Relaxed structures: Ga2Al4P5As

In Ga2Al4P5As, every Al atom was replaced by In or Sb. Each began in the structure of Ga2Al4P5As, and the atoms and the lattice relaxed within its symmetry.

Ga2Al4P5As (P3m1), relaxed in PBEsol (VASP):
{"group": "P3m1", "cell": {"a": 3.886, "c": 19.038}, "sites": [["Al", "1a", 0, 0, 0.4962], ["Al", "1b", "1/3", "2/3", 0.1655], ["Al", "1c", "2/3", "1/3", 0.3308], ["Al", "1c", "2/3", "1/3", 0.8359], ["As", "1b", "1/3", "2/3", 0.5427], ["Ga", "1a", 0, 0, 0.0005], ["Ga", "1b", "1/3", "2/3", 0.6711], ["P", "1a", 0, 0, 0.3718], ["P", "1a", 0, 0, 0.8765], ["P", "1b", "1/3", "2/3", 0.0412], ["P", "1c", "2/3", "1/3", 0.2063], ["P", "1c", "2/3", "1/3", 0.7115]]}

Ga2Sb4P5As (P3m1), unstable to distortion according to a learned potential, relaxed in r2SCAN (VASP) (doubtful: it relaxed to a cell whose proportions differ from the given one's by over 8%):
{"group": "P3m1", "cell": {"a": 3.812, "c": 28.785}, "sites": [["As", "1b", "1/3", "2/3", 0.5813], ["Ga", "1a", 0, 0, 0.9787], ["Ga", "1b", "1/3", "2/3", 0.6773], ["P", "1a", 0, 0, 0.3852], ["P", "1a", 0, 0, 0.8898], ["P", "1b", "1/3", "2/3", 0.9996], ["P", "1c", "2/3", "1/3", 0.1907], ["P", "1c", "2/3", "1/3", 0.6973], ["Sb", "1a", 0, 0, 0.5293], ["Sb", "1b", "1/3", "2/3", 0.1423], ["Sb", "1c", "2/3", "1/3", 0.3368], ["Sb", "1c", "2/3", "1/3", 0.8417]]}

Ga2Sb4P5As (P3m1), held on the lattice of Ga2Al4P5As, relaxed in PBEsol (VASP):
{"group": "P3m1", "cell": {"a": 3.886, "c": 19.029}, "sites": [["As", "1b", "1/3", "2/3", 0.5913], ["Ga", "1a", 0, 0, 0.027], ["Ga", "1b", "1/3", "2/3", 0.7351], ["P", "1a", 0, 0, 0.3877], ["P", "1a", 0, 0, 0.898], ["P", "1b", "1/3", "2/3", 0.9605], ["P", "1c", "2/3", "1/3", 0.1877], ["P", "1c", "2/3", "1/3", 0.6769], ["Sb", "1a", 0, 0, 0.5185], ["Sb", "1b", "1/3", "2/3", 0.119], ["Sb", "1c", "2/3", "1/3", 0.3191], ["Sb", "1c", "2/3", "1/3", 0.8293]]}

Ga2Sb4P5As (P3m1), held on the lattice of Ga2Al4P5As, relaxed in r2SCAN (VASP):
{"group": "P3m1", "cell": {"a": 3.889, "c": 19.044}, "sites": [["As", "1b", "1/3", "2/3", 0.5886], ["Ga", "1a", 0, 0, 0.0263], ["Ga", "1b", "1/3", "2/3", 0.7332], ["P", "1a", 0, 0, 0.3875], ["P", "1a", 0, 0, 0.8966], ["P", "1b", "1/3", "2/3", 0.9659], ["P", "1c", "2/3", "1/3", 0.1884], ["P", "1c", "2/3", "1/3", 0.6775], ["Sb", "1a", 0, 0, 0.5172], ["Sb", "1b", "1/3", "2/3", 0.1205], ["Sb", "1c", "2/3", "1/3", 0.3188], ["Sb", "1c", "2/3", "1/3", 0.8293]]}
